Relaxed structures: Ni4AuS8

One point defect at a time was put into Ni4AuS8: Ni-on-S antisite (4-fold site); S vacancy (3-fold site); Au-on-Ni antisite. The perfect cell has 26 atoms. Its lattice was held, and the atoms relaxed.

A neutral Ni-on-S antisite (4-fold site) in Ni4AuS8 (F-43m), 26-atom cell, relaxed in r2SCAN:
26
Lattice="4.8185 0 4.8185 4.8185 0 -4.8185 0 9.637 0" pbc="T T T"
Ni 3.653 3.65 -3.639
S 3.469 1.35 -3.426
S 3.459 3.46 -1.359
S 6.143 6.24 -1.434
S 1.393 1.35 -1.349
Ni 3.661 1.18 -1.158
Ni 1.179 3.65 -1.166
S 5.905 1.033 -1.078
Ni 5.996 8.449 -1.091
S 3.759 8.565 -1.06
Au 4.832 4.845 0.013
S 8.575 5.926 1.048
S 3.74 1.033 1.087
S 1.076 3.664 1.076
Ni 6.006 1.146 1.187
Ni 1.162 5.938 1.162
Ni 3.727 8.449 1.178
S 5.996 8.545 1.177
S 3.385 6.24 1.324
S 6.189 3.45 1.371
Ni 1.371 8.287 1.371
S 3.386 8.27 3.386
Ni 3.608 6.005 3.608
S 3.746 3.756 3.746
S 5.866 5.926 3.756
Au 4.724 0.057 4.724

A neutral Ni-on-S antisite (4-fold site) in Ni4AuS8 (F-43m), 26-atom cell, relaxed in PBEsol:
26
Lattice="4.7767 0 4.7767 4.7767 0 -4.7767 0 9.5535 0" pbc="T T T"
Ni 3.619 3.618 -3.608
S 3.432 1.348 -3.4
S 3.422 3.429 -1.355
S 6.096 6.186 -1.422
S 1.377 1.348 -1.345
Ni 3.621 1.178 -1.156
Ni 1.169 3.618 -1.158
S 5.846 1.022 -1.068
Ni 5.943 8.373 -1.069
S 3.725 8.499 -1.051
Au 4.787 4.802 0.011
S 8.503 5.871 1.033
S 3.709 1.022 1.07
S 1.066 3.636 1.066
Ni 5.953 1.14 1.176
Ni 1.155 5.879 1.155
Ni 3.708 8.373 1.167
S 5.946 8.471 1.169
S 3.355 6.186 1.32
S 6.14 3.415 1.363
Ni 1.371 8.213 1.371
S 3.355 8.195 3.355
Ni 3.575 5.952 3.575
S 3.716 3.727 3.716
S 5.81 5.871 3.726
Au 4.691 0.045 4.691

A neutral Ni-on-S antisite (4-fold site) in Ni4AuS8 (F-43m), 26-atom cell, relaxed in r2SCAN+rVV10:
26
Lattice="4.7935 0 4.7935 4.7935 0 -4.7935 0 9.5869 0" pbc="T T T"
Ni 3.634 3.63 -3.62
S 3.455 1.342 -3.408
S 3.443 3.446 -1.351
S 6.108 6.206 -1.427
S 1.385 1.342 -1.339
Ni 3.643 1.177 -1.15
Ni 1.173 3.63 -1.159
S 5.886 1.039 -1.082
Ni 5.964 8.406 -1.085
S 3.729 8.514 -1.064
Au 4.809 4.822 0.015
S 3.711 1.039 1.093
S 1.083 3.638 1.083
S 8.517 5.904 1.05
Ni 5.976 1.139 1.183
Ni 1.153 5.908 1.153
Ni 3.709 8.406 1.171
S 5.974 8.488 1.181
S 3.367 6.206 1.314
S 6.156 3.432 1.363
Ni 1.365 8.246 1.365
S 3.37 8.226 3.37
Ni 3.586 5.971 3.586
S 3.715 3.724 3.715
S 5.843 5.904 3.723
Au 4.701 0.049 4.701

A neutral S vacancy (3-fold site) in Ni4AuS8 (F-43m), 26-atom cell, relaxed in r2SCAN:
25
Lattice="4.8185 0 4.8185 4.8185 0 -4.8185 0 9.637 0" pbc="T T T"
S 3.825 5.815 -3.73
S 3.46 1.401 -3.447
S 1.371 1.401 -1.359
S 3.437 3.459 -1.382
S 6.191 6.169 -1.394
Ni 3.648 1.179 -1.17
Ni 5.998 8.461 -1.181
S 5.899 1.074 -1.077
S 3.74 8.563 -1.078
S 1.088 5.815 -0.993
Au 4.807 4.867 -0.011
S 3.741 1.074 1.081
S 5.891 8.56 1.072
Ni 5.991 1.186 1.172
Ni 8.367 3.637 1.189
Ni 1.191 6.065 1.191
Ni 3.637 8.461 1.179
S 6.097 3.429 1.279
S 3.425 6.169 1.373
S 1.377 8.364 1.377
Ni 6.008 3.637 3.548
S 3.452 8.252 3.452
Ni 3.667 5.961 3.667
S 3.828 3.727 3.828
Au 4.795 9.632 4.795

A neutral S vacancy (3-fold site) in Ni4AuS8 (F-43m), 26-atom cell, relaxed in PBEsol:
25
Lattice="4.7767 0 4.7767 4.7767 0 -4.7767 0 9.5535 0" pbc="T T T"
S 3.785 5.77 -3.706
S 3.431 1.394 -3.408
S 3.407 3.425 -1.37
S 6.139 6.118 -1.392
S 1.369 1.394 -1.346
Ni 3.623 1.166 -1.154
Ni 5.943 8.381 -1.173
S 5.85 1.056 -1.058
S 3.708 8.489 -1.068
S 1.071 5.77 -0.991
Au 4.767 4.821 -0.009
S 3.718 1.056 1.074
S 5.836 8.487 1.059
Ni 5.946 1.174 1.17
Ni 8.302 3.611 1.181
Ni 1.171 6.014 1.171
Ni 3.604 8.381 1.166
S 6.058 3.399 1.281
S 3.384 6.118 1.362
S 1.364 8.281 1.364
S 3.413 8.175 3.413
Ni 5.957 3.611 3.525
Ni 3.627 5.916 3.627
S 3.799 3.701 3.799
Au 4.749 9.552 4.749

A neutral S vacancy (3-fold site) in Ni4AuS8 (F-43m), 26-atom cell, relaxed in r2SCAN+rVV10:
25
Lattice="4.7935 0 4.7935 4.7935 0 -4.7935 0 9.5869 0" pbc="T T T"
S 3.787 5.801 -3.704
S 3.45 1.394 -3.428
S 3.423 3.445 -1.37
S 6.156 6.132 -1.39
S 1.366 1.394 -1.344
Ni 3.632 1.173 -1.161
Ni 5.965 8.414 -1.175
S 5.881 1.076 -1.078
S 3.71 8.509 -1.083
S 1.09 5.801 -1.007
Au 4.788 4.839 -0.006
S 3.715 1.076 1.088
S 5.871 8.503 1.078
Ni 5.964 1.178 1.17
Ni 8.333 3.622 1.182
Ni 1.177 6.028 1.177
Ni 3.618 8.414 1.172
S 6.073 3.412 1.279
S 3.403 6.132 1.362
S 1.367 8.316 1.367
S 3.433 8.208 3.433
Ni 5.975 3.622 3.54
Ni 3.644 5.932 3.644
S 3.795 3.698 3.795
Au 4.768 9.58 4.768

A neutral Au-on-Ni antisite in Ni4AuS8 (F-43m), 26-atom cell, relaxed in r2SCAN:
26
Lattice="4.8185 0 4.8185 4.8185 0 -4.8185 0 9.637 0" pbc="T T T"
Ni 3.677 3.6 -3.595
S 3.748 5.857 -3.568
S 3.449 1.35 -3.434
S 1.384 1.35 -1.369
S 6.04 6.242 -1.401
S 3.478 3.421 -1.341
Ni 3.643 1.174 -1.175
Ni 5.935 8.515 -1.202
S 5.891 1.113 -1.081
Ni 1.223 3.6 -1.142
S 1.251 5.857 -1.071
S 3.699 8.574 -1.119
Au 4.862 4.774 0.043
S 3.737 1.113 1.072
S 1.123 3.705 1.123
Ni 3.616 8.515 1.117
S 5.874 8.57 1.056
Ni 5.992 1.177 1.173
Ni 1.169 5.985 1.169
S 3.417 6.242 1.221
S 1.333 8.294 1.333
S 6.211 3.437 1.393
S 3.384 8.435 3.384
Au 3.645 5.995 3.645
S 3.786 3.55 3.786
Au 4.801 0.018 4.801

A neutral Au-on-Ni antisite in Ni4AuS8 (F-43m), 26-atom cell, relaxed in PBEsol:
26
Lattice="4.7767 0 4.7767 4.7767 0 -4.7767 0 9.5535 0" pbc="T T T"
Ni 3.644 3.569 -3.561
S 3.713 5.805 -3.523
S 3.413 1.342 -3.399
S 1.378 1.342 -1.364
S 5.987 6.194 -1.394
S 3.445 3.383 -1.332
Ni 3.613 1.159 -1.164
Ni 5.884 8.44 -1.196
S 5.841 1.105 -1.069
Ni 1.216 3.569 -1.132
S 1.254 5.805 -1.064
S 3.664 8.493 -1.113
Au 4.816 4.733 0.039
S 5.817 8.5 1.04
S 3.708 1.105 1.064
S 1.111 3.678 1.111
Ni 3.58 8.44 1.107
Ni 5.941 1.17 1.165
Ni 1.16 5.934 1.16
S 3.383 6.194 1.21
S 1.324 8.215 1.324
S 6.164 3.404 1.387
S 3.347 8.363 3.347
Au 3.618 5.942 3.618
S 3.757 3.512 3.757
Au 4.759 0.024 4.759

A neutral Au-on-Ni antisite in Ni4AuS8 (F-43m), 26-atom cell, relaxed in r2SCAN+rVV10:
26
Lattice="4.7935 0 4.7935 4.7935 0 -4.7935 0 9.5869 0" pbc="T T T"
Ni 3.657 3.583 -3.577
S 3.713 5.841 -3.541
S 3.434 1.342 -3.416
S 1.378 1.342 -1.359
S 6.004 6.208 -1.394
S 3.463 3.405 -1.331
Ni 3.626 1.167 -1.167
Ni 5.904 8.47 -1.196
S 5.872 1.117 -1.084
Ni 1.217 3.583 -1.136
S 1.252 5.841 -1.08
S 3.669 8.52 -1.124
Au 4.84 4.748 0.047
S 3.71 1.117 1.079
S 1.126 3.68 1.126
Ni 3.597 8.47 1.111
S 5.854 8.513 1.061
Ni 5.963 1.17 1.169
Ni 1.16 5.955 1.16
S 3.4 6.208 1.211
S 1.325 8.25 1.325
S 6.181 3.418 1.387
S 3.367 8.391 3.367
Au 3.625 5.962 3.625
S 3.755 3.522 3.755
Au 4.776 0.017 4.776
